LaYLuScO6 (R3)

This crystal was built from Y2LuScO6 (R3; itself made from Sc2O3 by substitution) by replacing 50% of the Y by La in an ordered pattern.

How was it computed?
r2SCAN: meta-GGA DFT (VASP), gave the structure
mBJ: DFT with a model potential (VASP), at the r2SCAN geometry
PBEsol: plane-wave DFT (VASP), relaxed for itself
SevenNet-l3i5: machine-learned potential, relaxed for itself

Computing times, on virtual CPUs of a shared server
Method | k-points | One run
r2SCAN (VASP) | 5×5×5 | 6.6 min on 2 CPUs
PBEsol (VASP) | 5×5×5 | 4.4 min on 1 CPU
mBJ (VASP) | 5×5×5 | 17 min on 1 CPU
SevenNet-l3i5 | n/a | under 1 s on 1 CPU
One run is the wall time to compute the 10-atom cell from scratch, at fixed geometry with those k-points, plus any analysis of its bands, orbitals and charges, which differs between methods.

Where are the atoms?
Trigonal, R3 (No. 146, hexagonal axes), with a = 5.679 Å, c = 17.072 Å
O 9b (0.3287, 0.3538, 0.2679), 9b (0.0495, 0.3586, 0.0644)
Sc 3a (0, 0, 0.3114)
La 3a (0, 0, 0.5006)
Y 3a (0, 0, 0.6951)
Lu 3a (0, 0, 0.9961)

La has 6 O at 2.43 to 2.46 Å; Y has 6 O at 2.19 to 2.38 Å; Lu has 6 O at 2.24 Å.

What does the calculation predict?
Band gap (eV): r2SCAN gives 4.42, mBJ gives 4.59, PBEsol gives 3.90
Formation energy (eV/atom): r2SCAN gives −3.768, PBEsol gives −3.535, SevenNet-l3i5 gives −3.472
Volume per atom (Å³): r2SCAN gives 15.90, PBEsol gives 15.59, SevenNet-l3i5 gives 16.05
Bulk modulus (GPa): SevenNet-l3i5 gives 114
Harmonic-mean electron mass (m_e): r2SCAN gives 0.620, PBEsol gives 0.575
Harmonic-mean hole mass (m_e): r2SCAN gives 1.38, mBJ gives 1.74, PBEsol gives 1.29

In r2SCAN the gap is direct; the valence edge is mainly O p and Lu f.

What is known of its stability?
At 0 K, SevenNet-l3i5 finds no imaginary vibration in a supercell of 80 atoms. Its r2SCAN energy of mixing from Y2LuScO6 and La2LuScO6 in the R3 structure is −8 meV/atom.